Relaxed structures: Pb2SeTe

In Pb2SeTe, one Te atom in 8 was replaced by Cl, As or Sb. All runs used one cell of 32 atoms, in which the atoms and the lattice relaxed.

Pb2SeTe (Pmn21), relaxed in PBEsol (our DFT code):
{"group": "Pmn2_1", "cell": {"a": 4.437, "b": 12.563, "c": 4.452}, "sites": [["Pb", "2a", 0, 0.119, 0.2658], ["Pb", "2a", 0, 0.6348, 0.2479], ["Se", "2a", 0, 0.8774, 0.2412], ["Te", "2a", 0, 0.3751, 0.2451]]}

Pb2SeTe (Pmn21), relaxed in LDA (CP2K):
{"group": "Pmn2_1", "cell": {"a": 4.369, "b": 12.377, "c": 4.392}, "sites": [["Pb", "2a", 0, 0.119, 0.2638], ["Pb", "2a", 0, 0.6354, 0.249], ["Se", "2a", 0, 0.8769, 0.2423], ["Te", "2a", 0, 0.3746, 0.2449]]}

Cl substituting for Te in Pb2SeTe (Pmn21), 1 in 8, relaxed in PBEsol (our DFT code):
32
Lattice="0 -0.0003 8.8718 8.8226 -0.0001 4.4359 0 12.5744 -0.0004" pbc="T T T"
Se 0 1.505 1.109
Pb 0 4.47 1.109
Cl 0 7.879 1.108
Pb 0 11.132 1.111
Te 2.202 4.748 3.317
Te 6.62 4.748 3.335
Pb 2.189 8.001 3.306
Pb 6.633 8.001 3.346
Se 2.204 11.025 3.319
Se 6.619 11.025 3.331
Pb 2.22 1.489 3.352
Se 4.42 1.546 5.545
Se 0 1.551 5.545
Pb 0 4.559 5.545
Pb 4.405 4.551 5.545
Te 4.319 7.848 5.544
Te 0 7.855 5.544
Pb 0 11.097 5.547
Pb 4.41 11.099 5.547
Pb 2.22 1.489 7.739
Pb 6.633 8.001 7.742
Pb 6.603 1.489 7.788
Te 2.202 4.747 7.771
Te 6.62 4.748 7.753
Pb 2.189 8.001 7.782
Se 2.204 11.025 7.767
Se 6.619 11.025 7.755
Se 4.402 1.546 9.981
Pb 4.418 4.551 9.981
Te 4.504 7.848 9.98
Pb 4.412 11.099 9.983
Pb 6.602 1.489 12.175

As substituting for Te in Pb2SeTe (Pmn21), 1 in 8, relaxed in PBEsol (our DFT code):
32
Lattice="0 -0.0009 8.7626 8.8624 -0.0005 4.3813 0 12.5404 -0.0016" pbc="T T T"
Se 0 1.522 1.092
Pb 0 4.939 1.095
As 0 7.89 1.094
Pb 0 11.004 1.097
Pb 2.127 7.968 3.145
Pb 2.196 1.48 3.249
Pb 6.667 1.479 3.329
Te 2.215 4.689 3.276
Te 6.648 4.688 3.293
Se 2.217 10.986 3.282
Se 6.644 10.985 3.284
Pb 6.736 7.968 3.423
Se 0 1.514 5.473
Se 4.426 1.523 5.474
Pb 0 4.543 5.476
Pb 4.422 4.577 5.476
Te 0 7.802 5.475
Te 4.332 7.814 5.475
Pb 0 11.028 5.478
Pb 4.411 11.037 5.479
Pb 6.736 7.968 7.526
Pb 6.667 1.479 7.63
Pb 2.195 1.479 7.711
Te 2.214 4.688 7.674
Te 6.648 4.689 7.658
Se 2.218 10.985 7.665
Se 6.645 10.986 7.663
Pb 2.126 7.968 7.804
Se 4.436 1.522 9.855
Pb 4.441 4.577 9.857
Te 4.531 7.814 9.857
Pb 4.452 11.037 9.86

Sb substituting for Te in Pb2SeTe (Pmn21), 1 in 8, relaxed in PBEsol (our DFT code):
32
Lattice="0 -0.0011 8.8192 8.8832 -0.0005 4.4096 0 12.5712 -0.0016" pbc="T T T"
Se 0 1.548 1.084
Pb 0 4.668 1.1
Sb 0 7.846 1.094
Pb 0 11.036 1.139
Pb 2.19 7.998 3.246
Pb 2.207 1.497 3.316
Te 2.224 4.712 3.296
Se 2.227 11.031 3.288
Pb 6.676 1.497 3.359
Pb 6.694 7.998 3.358
Se 0 1.531 5.492
Se 4.433 1.535 5.492
Pb 0 4.571 5.509
Pb 4.439 4.569 5.509
Te 0 7.843 5.501
Te 4.396 7.846 5.502
Pb 0 11.074 5.546
Pb 4.432 11.081 5.545
Pb 6.676 1.497 7.725
Te 2.223 4.709 7.708
Te 6.659 4.711 7.706
Pb 6.694 7.997 7.656
Se 2.225 11.029 7.691
Se 6.656 11.03 7.697
Pb 2.207 1.497 7.769
Pb 2.189 7.997 7.767
Se 4.45 1.534 9.902
Pb 4.444 4.568 9.919
Te 4.488 7.845 9.912
Pb 4.451 11.081 9.954
Te 6.66 4.709 12.118
Se 6.659 11.028 12.101

Sb substituting for Te in Pb2SeTe (Pmn21), 1 in 8, relaxed in r2SCAN (our DFT code):
32
Lattice="0 0.0028 9.0093 8.9865 0.0014 4.5047 0 12.7349 0.0039" pbc="T T T"
Se 0 1.563 1.045
Pb 0 4.774 1.121
Sb 0 7.965 1.099
Pb 0 11.189 1.276
Te 2.251 4.754 3.336
Pb 2.214 8.106 3.315
Se 2.261 11.164 3.284
Pb 6.777 8.1 3.429
Pb 2.234 1.517 3.494
Pb 6.762 1.518 3.55
Se 0 1.552 5.525
Se 4.49 1.554 5.529
Pb 0 4.636 5.624
Pb 4.489 4.638 5.625
Te 0 7.958 5.595
Te 4.453 7.96 5.597
Pb 0 11.227 5.782
Pb 4.473 11.236 5.779
Te 2.248 4.755 7.845
Te 6.735 4.755 7.841
Pb 6.773 8.108 7.819
Se 2.241 11.168 7.789
Se 6.725 11.165 7.788
Pb 2.209 8.101 7.934
Pb 6.753 1.518 7.999
Pb 2.224 1.52 8.055
Se 4.496 1.555 10.034
Pb 4.498 4.639 10.13
Te 4.533 7.962 10.102
Pb 4.514 11.237 10.284
Te 6.739 4.757 12.349
Se 6.746 11.169 12.293

Sb substituting for Te in Pb2SeTe (Pmn21), 1 in 8, relaxed in HSE06 (our DFT code):
32
Lattice="0 0.0076 9.0525 8.911 0.0038 4.5262 0 12.7079 0.0108" pbc="T T T"
Se 0 1.557 1.052
Pb 0 4.753 1.123
Sb 0 7.941 1.104
Pb 0 11.164 1.271
Pb 2.191 8.084 3.334
Se 2.237 11.136 3.308
Te 2.231 4.755 3.365
Pb 2.213 1.519 3.515
Pb 6.714 8.086 3.463
Pb 6.706 1.524 3.57
Se 0 1.553 5.553
Se 4.457 1.555 5.555
Pb 0 4.636 5.648
Pb 4.449 4.63 5.649
Te 0 7.944 5.631
Te 4.426 7.948 5.628
Pb 0 11.199 5.798
Pb 4.44 11.215 5.802
Se 2.225 11.14 7.833
Se 6.674 11.14 7.835
Te 2.23 4.758 7.894
Te 6.68 4.759 7.891
Pb 6.72 8.087 7.86
Pb 6.698 1.523 8.041
Pb 2.197 8.09 7.989
Pb 2.205 1.528 8.096
Se 4.454 1.559 10.082
Pb 4.462 4.634 10.175
Te 4.485 7.952 10.154
Pb 4.471 11.219 10.328
Te 6.681 4.762 12.421
Se 6.686 11.144 12.359

Sb substituting for Te in Pb2SeTe (Pmn21), 1 in 8, relaxed in LDA (CP2K):
32
Lattice="0 0 8.6866 8.7448 0 4.3433 0 12.3771 0" pbc="T T T"
Se 0 1.523 1.078
Pb 0 4.62 1.084
Sb 0 7.724 1.082
Pb 0 10.868 1.104
Pb 2.15 7.886 3.197
Se 2.192 10.853 3.248
Pb 2.174 1.477 3.251
Pb 6.572 1.477 3.297
Te 2.189 4.632 3.252
Pb 6.594 7.887 3.316
Se 0 1.502 5.418
Se 4.365 1.508 5.419
Pb 0 4.501 5.428
Pb 4.371 4.507 5.428
Te 0 7.714 5.423
Te 4.33 7.718 5.424
Pb 0 10.902 5.446
Pb 4.361 10.91 5.446
Pb 6.594 7.886 7.54
Pb 2.173 1.477 7.64
Pb 6.571 1.477 7.594
Te 2.189 4.632 7.596
Te 6.556 4.632 7.595
Se 2.19 10.853 7.587
Se 6.553 10.853 7.591
Pb 2.15 7.887 7.659
Se 4.379 1.508 9.762
Pb 4.374 4.507 9.772
Te 4.414 7.718 9.767
Pb 4.384 10.91 9.789
Te 6.556 4.632 11.94
Se 6.555 10.853 11.93
